Relaxed structures: Sn2Si3Ge5

In Sn2Si3Ge5, every Sn atom was replaced by Hf or Pb. Each began in the structure of Sn2Si3Ge5, and the atoms and the lattice relaxed within its symmetry.

Sn2Si3Ge5 (I-4m2), relaxed in rev-vdW-DF2 (CP2K):
{"group": "I-4m2", "cell": {"a": 4.128, "c": 29.4}, "sites": [["Ge", "2d", 0, 0.5, 0.75], ["Ge", "4f", 0, 0.5, 0.1577], ["Ge", "4f", 0, 0.5, 0.546], ["Si", "2b", 0, 0, 0.5], ["Si", "4e", 0, 0, 0.2964], ["Sn", "4e", 0, 0, 0.1018]]}

Hf2Si3Ge5 (I-4m2), unstable to distortion according to a learned potential, relaxed in rev-vdW-DF2 (CP2K):
{"group": "I-4m2", "cell": {"a": 4.027, "c": 30.528}, "sites": [["Ge", "2d", 0, 0.5, 0.75], ["Ge", "4f", 0, 0.5, 0.1592], ["Ge", "4f", 0, 0.5, 0.546], ["Hf", "4e", 0, 0, 0.1023], ["Si", "2b", 0, 0, 0.5], ["Si", "4e", 0, 0, 0.2958]]}

Pb2Si3Ge5 (I-4m2), relaxed in rev-vdW-DF2 (CP2K):
{"group": "I-4m2", "cell": {"a": 4.169, "c": 30.165}, "sites": [["Ge", "2d", 0, 0.5, 0.75], ["Ge", "4f", 0, 0.5, 0.1606], ["Ge", "4f", 0, 0.5, 0.5446], ["Pb", "4e", 0, 0, 0.1026], ["Si", "2b", 0, 0, 0.5], ["Si", "4e", 0, 0, 0.2951]]}

Pb2Si3Ge5 (I-4m2), held on the lattice of Sn2Si3Ge5, relaxed in PBEsol (VASP):
{"group": "I-4m2", "cell": {"a": 4.071, "c": 28.842}, "sites": [["Ge", "2d", 0, 0.5, 0.75], ["Ge", "4f", 0, 0.5, 0.1605], ["Ge", "4f", 0, 0.5, 0.5446], ["Pb", "4e", 0, 0, 0.1025], ["Si", "2b", 0, 0, 0.5], ["Si", "4e", 0, 0, 0.2953]]}

Pb2Si3Ge5 (I-4m2), held on the lattice of Sn2Si3Ge5, relaxed in rev-vdW-DF2 (CP2K):
{"group": "I-4m2", "cell": {"a": 4.133, "c": 29.321}, "sites": [["Ge", "2d", 0, 0.5, 0.75], ["Ge", "4f", 0, 0.5, 0.1606], ["Ge", "4f", 0, 0.5, 0.5446], ["Pb", "4e", 0, 0, 0.1026], ["Si", "2b", 0, 0, 0.5], ["Si", "4e", 0, 0, 0.2951]]}
